Relaxed structures: SrAg2Sn2

Films of SrAg2Sn2 with (100) faces were cut to different thicknesses. Each has the bulk's composition, and bare surfaces. The in-plane lattice was held at the bulk's, and all atoms relaxed.

SrAg2Sn2 (I4/mmm), relaxed in LDA (GPAW):
{"group": "I4/mmm", "cell": {"a": 4.603, "c": 11.263}, "sites": [["Ag", "4d", 0, 0.5, 0.25], ["Sn", "4e", 0, 0, 0.377], ["Sr", "2a", 0, 0, 0]]}

SrAg2Sn2 (I4/mmm), relaxed in PBE (VASP):
{"group": "I4/mmm", "cell": {"a": 4.767, "c": 11.604}, "sites": [["Ag", "4d", 0, 0.5, 0.25], ["Sn", "4e", 0, 0, 0.377], ["Sr", "2a", 0, 0, 0]]}

SrAg2Sn2 (I4/mmm), relaxed in vdW-DF2 (SIESTA):
{"group": "I4/mmm", "cell": {"a": 4.92, "c": 12.21}, "sites": [["Ag", "4d", 0, 0.5, 0.25], ["Sn", "4e", 0, 0, 0.3799], ["Sr", "2a", 0, 0, 0]]}

The (100) surface of SrAg2Sn2 (I4/mmm), 4.6 Å film, relaxed in LDA (GPAW):
10
Lattice="11.2615 0 0 0 4.6037 0 0 0 15.3044" pbc="T T F"
Sn 1.445 2.302 6.164
Sn 9.817 2.302 6.164
Ag 2.739 0 6.817
Ag 8.523 0 6.817
Sr 5.631 2.302 6.924
Sr 0 0 8.381
Ag 2.892 2.302 8.487
Ag 8.369 2.302 8.487
Sn 4.186 0 9.14
Sn 7.075 0 9.14

The (100) surface of SrAg2Sn2 (I4/mmm), 4.6 Å film, relaxed in PBE (VASP):
10
Lattice="11.6024 0 0 0 4.7669 0 0 0 15.3044" pbc="T T F"
Sn 1.486 2.383 6.123
Sn 10.117 2.383 6.123
Ag 2.857 0 6.752
Ag 8.745 0 6.752
Sr 5.801 2.383 6.975
Sr 0 0 8.329
Ag 2.944 2.383 8.552
Ag 8.658 2.383 8.552
Sn 4.316 0 9.181
Sn 7.287 0 9.181

The (100) surface of SrAg2Sn2 (I4/mmm), 4.6 Å film, relaxed in vdW-DF2 (SIESTA):
10
Lattice="12.208 0 0 0 4.9212 0 0 0 15.3044" pbc="T T F"
Sn 1.578 2.461 5.919
Sn 10.63 2.461 5.919
Ag 3.19 0 6.71
Ag 9.018 0 6.71
Sr 6.104 2.461 7.216
Sr 0 0 8.088
Ag 2.914 2.461 8.594
Ag 9.294 2.461 8.594
Sn 4.526 0 9.386
Sn 7.682 0 9.386

The (100) surface of SrAg2Sn2 (I4/mmm), 6.9 Å film, relaxed in LDA (GPAW):
15
Lattice="11.2615 0 0 0 4.6037 0 0 0 17.6087" pbc="T T F"
Sn 1.392 2.302 6.25
Sn 9.87 2.302 6.25
Ag 2.65 0 6.675
Ag 8.612 0 6.675
Sr 5.631 2.302 6.738
Sr 0 0 8.804
Sn 4.222 0 8.804
Sn 7.04 0 8.804
Ag 2.668 2.302 8.804
Ag 8.594 2.302 8.804
Ag 2.65 0 10.934
Ag 8.612 0 10.934
Sr 5.631 2.302 10.87
Sn 1.392 2.302 11.359
Sn 9.87 2.302 11.359

The (100) surface of SrAg2Sn2 (I4/mmm), 6.9 Å film, relaxed in PBE (VASP):
15
Lattice="11.6024 0 0 0 4.7669 0 0 0 17.6087" pbc="T T F"
Sn 1.424 2.383 6.155
Sn 10.178 2.383 6.155
Ag 2.728 0 6.569
Ag 8.875 0 6.569
Sr 5.801 2.383 6.737
Sr 0 0 8.804
Sn 4.338 0 8.804
Sn 7.265 0 8.804
Ag 2.736 2.383 8.804
Ag 8.866 2.383 8.804
Sr 5.801 2.383 10.871
Ag 2.728 0 11.04
Ag 8.875 0 11.04
Sn 1.424 2.383 11.454
Sn 10.178 2.383 11.454

The (100) surface of SrAg2Sn2 (I4/mmm), 6.9 Å film, relaxed in vdW-DF2 (SIESTA):
15
Lattice="12.208 0 0 0 4.9212 0 0 0 17.6087" pbc="T T F"
Sn 1.479 2.461 5.938
Sn 10.729 2.461 5.938
Ag 2.902 0 6.476
Ag 9.306 0 6.476
Sr 6.104 2.461 6.765
Sr 0 0 8.804
Sn 4.578 0 8.804
Sn 7.63 0 8.804
Ag 2.637 2.461 8.804
Ag 9.571 2.461 8.804
Sr 6.104 2.461 10.844
Ag 2.902 0 11.133
Ag 9.306 0 11.133
Sn 1.479 2.461 11.671
Sn 10.729 2.461 11.671

The (100) surface of SrAg2Sn2 (I4/mmm), 9.2 Å film, relaxed in LDA (GPAW):
20
Lattice="11.2615 0 0 0 4.6037 0 0 0 19.9131" pbc="T T F"
Sn 1.408 2.302 6.098
Sn 9.854 2.302 6.098
Ag 2.622 0 6.765
Ag 8.639 0 6.765
Sr 5.631 2.302 6.862
Ag 2.781 2.302 8.518
Ag 8.48 2.302 8.518
Sr 0 0 8.7
Sn 4.2 0 8.997
Sn 7.062 0 8.997
Sn 1.431 2.302 10.916
Sn 9.831 2.302 10.916
Sr 5.631 2.302 11.213
Ag 2.85 0 11.395
Ag 8.412 0 11.395
Sr 0 0 13.051
Ag 3.008 2.302 13.148
Ag 8.253 2.302 13.148
Sn 4.223 0 13.815
Sn 7.038 0 13.815

The (100) surface of SrAg2Sn2 (I4/mmm), 9.2 Å film, relaxed in PBE (VASP):
20
Lattice="11.6024 0 0 0 4.7669 0 0 0 19.9131" pbc="T T F"
Sn 1.439 2.383 5.978
Sn 10.163 2.383 5.978
Ag 2.692 0 6.639
Ag 8.911 0 6.639
Sr 5.801 2.383 6.823
Ag 2.852 2.383 8.491
Ag 8.751 2.383 8.491
Sr 0 0 8.668
Sn 4.333 0 8.942
Sn 7.27 0 8.942
Sn 1.468 2.383 10.971
Sn 10.134 2.383 10.971
Sr 5.801 2.383 11.245
Ag 2.949 0 11.422
Ag 8.653 0 11.422
Sr 0 0 13.09
Ag 3.109 2.383 13.274
Ag 8.493 2.383 13.274
Sn 4.362 0 13.935
Sn 7.24 0 13.935

The (100) surface of SrAg2Sn2 (I4/mmm), 9.2 Å film, relaxed in vdW-DF2 (SIESTA):
20
Lattice="12.208 0 0 0 4.9212 0 0 0 19.9131" pbc="T T F"
Sn 1.49 2.461 5.665
Sn 10.718 2.461 5.665
Ag 2.837 0 6.547
Ag 9.371 0 6.547
Sr 6.104 2.461 6.899
Ag 2.92 2.461 8.373
Ag 9.288 2.461 8.373
Sr 0 0 8.518
Sn 4.597 0 8.97
Sn 7.611 0 8.97
Sn 1.507 2.461 10.943
Sn 10.701 2.461 10.943
Sr 6.104 2.461 11.395
Ag 3.184 0 11.54
Ag 9.024 0 11.54
Sr 0 0 13.014
Ag 3.267 2.461 13.366
Ag 8.941 2.461 13.366
Sn 4.614 0 14.248
Sn 7.594 0 14.248
